Relaxed structures: Sc17GaB36

A second Ga atom was put on Sc sites at different distances from the first, in Ga-doped ScB2. All runs used one cell of 54 atoms, in which the atoms and the lattice relaxed.

Sc17GaB36 (R-3m), relaxed in r2SCAN:
{"group": "R-3m", "cell": {"a": 9.395, "c": 21.169}, "sites": [["B", "18h", 0.1101, 0.5551, 0.4163], ["B", "18h", 0.1102, 0.5551, 0.2503], ["B", "18h", 0.1104, 0.5552, 0.9174], ["B", "18h", 0.1107, 0.5553, 0.0825], ["B", "18h", 0.1108, 0.5554, 0.7519], ["B", "18h", 0.1111, 0.5555, 0.5818], ["Ga", "3a", 0, 0, 0], ["Sc", "3b", 0, 0, 0.5], ["Sc", "6c", 0, 0, 0.168], ["Sc", "6c", 0, 0, 0.3336], ["Sc", "18f", 0, 0.3317, 0], ["Sc", "18g", 0, 0.333, 0.5]]}

Sc17GaB36 (R-3m), relaxed in PBEsol:
{"group": "R-3m", "cell": {"a": 9.348, "c": 20.919}, "sites": [["B", "18h", 0.1102, 0.5551, 0.4163], ["B", "18h", 0.1103, 0.5552, 0.2503], ["B", "18h", 0.1104, 0.5552, 0.9175], ["B", "18h", 0.1107, 0.5553, 0.7521], ["B", "18h", 0.1107, 0.5554, 0.0824], ["B", "18h", 0.1109, 0.5555, 0.5816], ["Ga", "3a", 0, 0, 0], ["Sc", "3b", 0, 0, 0.5], ["Sc", "6c", 0, 0, 0.1681], ["Sc", "6c", 0, 0, 0.3336], ["Sc", "18f", 0, 0.3315, 0], ["Sc", "18g", 0, 0.333, 0.5]]}

Sc8GaB18 (C2/m), close pair, relaxed in r2SCAN:
{"group": "C2/m", "cell": {"a": 15.112, "b": 9.399, "c": 8.884, "beta": 121.72}, "sites": [["B", "4i", 0.0282, 0, 0.305], ["B", "4i", 0.0321, 0.5, 0.8025], ["B", "4i", 0.1411, 0, 0.5273], ["B", "4i", 0.1412, 0.5, 0.0227], ["B", "4i", 0.1935, 0, 0.1392], ["B", "4i", 0.195, 0.5, 0.636], ["B", "8j", 0.0261, 0.3342, 0.3049], ["B", "8j", 0.0293, 0.1656, 0.8042], ["B", "8j", 0.1396, 0.1659, 0.0258], ["B", "8j", 0.1397, 0.3336, 0.525], ["B", "8j", 0.1946, 0.3344, 0.1358], ["B", "8j", 0.1962, 0.166, 0.6388], ["Ga", "4g", 0, 0.316, 0], ["Sc", "2a", 0, 0, 0], ["Sc", "2d", 0, 0.5, 0.5], ["Sc", "4h", 0, 0.1664, 0.5], ["Sc", "4i", 0.1623, 0.5, 0.3248], ["Sc", "4i", 0.1666, 0, 0.8327], ["Sc", "8j", 0.1657, 0.1673, 0.3323], ["Sc", "8j", 0.1682, 0.3327, 0.8311]]}

Sc8GaB18 (C2/m), close pair, relaxed in PBEsol:
{"group": "C2/m", "cell": {"a": 14.95, "b": 9.352, "c": 8.803, "beta": 121.41}, "sites": [["B", "4i", 0.0282, 0, 0.305], ["B", "4i", 0.0322, 0.5, 0.8019], ["B", "4i", 0.1413, 0, 0.5271], ["B", "4i", 0.1415, 0.5, 0.0227], ["B", "4i", 0.1935, 0, 0.1391], ["B", "4i", 0.1952, 0.5, 0.6358], ["B", "8j", 0.026, 0.334, 0.3053], ["B", "8j", 0.0294, 0.1655, 0.804], ["B", "8j", 0.1398, 0.1657, 0.0257], ["B", "8j", 0.1398, 0.3335, 0.5251], ["B", "8j", 0.1948, 0.3343, 0.1358], ["B", "8j", 0.1962, 0.1661, 0.6385], ["Ga", "4g", 0, 0.318, 0], ["Sc", "2a", 0, 0, 0], ["Sc", "2d", 0, 0.5, 0.5], ["Sc", "4h", 0, 0.1664, 0.5], ["Sc", "4i", 0.1624, 0.5, 0.325], ["Sc", "4i", 0.1667, 0, 0.8327], ["Sc", "8j", 0.1656, 0.1673, 0.3321], ["Sc", "8j", 0.1683, 0.3327, 0.831]]}

Sc8GaB18 (C2/c), middle pair, relaxed in r2SCAN:
{"group": "C2/c", "cell": {"a": 15.155, "b": 9.358, "c": 8.895, "beta": 121.7}, "sites": [["B", "8f", 0.0272, 0.4159, 0.056], ["B", "8f", 0.0278, 0.0821, 0.0538], ["B", "8f", 0.0299, 0.2493, 0.5533], ["B", "8f", 0.1387, 0.4161, 0.2769], ["B", "8f", 0.1407, 0.0831, 0.2746], ["B", "8f", 0.1419, 0.2498, 0.7759], ["B", "8f", 0.1943, 0.2496, 0.3874], ["B", "8f", 0.1943, 0.4162, 0.8895], ["B", "8f", 0.1978, 0.0839, 0.886], ["Ga", "4e", 0, 0.0876, 0.75], ["Sc", "4e", 0, 0.2476, 0.25], ["Sc", "4e", 0, 0.4146, 0.75], ["Sc", "8f", 0.1654, 0.2492, 0.0809], ["Sc", "8f", 0.1662, 0.4168, 0.5832], ["Sc", "8f", 0.1672, 0.0824, 0.58]]}

Sc8GaB18 (C2/c), middle pair, relaxed in PBEsol:
{"group": "C2/c", "cell": {"a": 14.988, "b": 9.312, "c": 8.814, "beta": 121.38}, "sites": [["B", "8f", 0.0271, 0.416, 0.0561], ["B", "8f", 0.0278, 0.0823, 0.054], ["B", "8f", 0.0301, 0.2495, 0.5531], ["B", "8f", 0.1387, 0.4162, 0.2769], ["B", "8f", 0.141, 0.0832, 0.2746], ["B", "8f", 0.1422, 0.2499, 0.7756], ["B", "8f", 0.1943, 0.4162, 0.8894], ["B", "8f", 0.1944, 0.2496, 0.3874], ["B", "8f", 0.198, 0.0839, 0.8859], ["Ga", "4e", 0, 0.0871, 0.75], ["Sc", "4e", 0, 0.2476, 0.25], ["Sc", "4e", 0, 0.4145, 0.75], ["Sc", "8f", 0.1653, 0.2491, 0.0807], ["Sc", "8f", 0.1662, 0.4168, 0.5832], ["Sc", "8f", 0.1672, 0.0823, 0.5797]]}

Sc8GaB18 (R-3m), far pair, relaxed in r2SCAN:
{"group": "R-3m", "cell": {"a": 9.365, "c": 21.181}, "sites": [["B", "18h", 0.1095, 0.5547, 0.0844], ["B", "18h", 0.1097, 0.5549, 0.2487], ["B", "18h", 0.1098, 0.5549, 0.5851], ["B", "18h", 0.1103, 0.5552, 0.4151], ["B", "18h", 0.1108, 0.5554, 0.7492], ["B", "18h", 0.1111, 0.5555, 0.9177], ["Ga", "6c", 0, 0, 0.1666], ["Sc", "3a", 0, 0, 0], ["Sc", "3b", 0, 0, 0.5], ["Sc", "6c", 0, 0, 0.3348], ["Sc", "18f", 0, 0.3334, 0], ["Sc", "18g", 0, 0.3355, 0.5]]}

Sc8GaB18 (R-3m), far pair, relaxed in PBEsol:
{"group": "R-3m", "cell": {"a": 9.319, "c": 20.932}, "sites": [["B", "18h", 0.1096, 0.5548, 0.0845], ["B", "18h", 0.1097, 0.5549, 0.5852], ["B", "18h", 0.1098, 0.5549, 0.2486], ["B", "18h", 0.1103, 0.5552, 0.415], ["B", "18h", 0.1107, 0.5553, 0.7491], ["B", "18h", 0.111, 0.5555, 0.9178], ["Ga", "6c", 0, 0, 0.1668], ["Sc", "3a", 0, 0, 0], ["Sc", "3b", 0, 0, 0.5], ["Sc", "6c", 0, 0, 0.335], ["Sc", "18f", 0, 0.3334, 0], ["Sc", "18g", 0, 0.3355, 0.5]]}
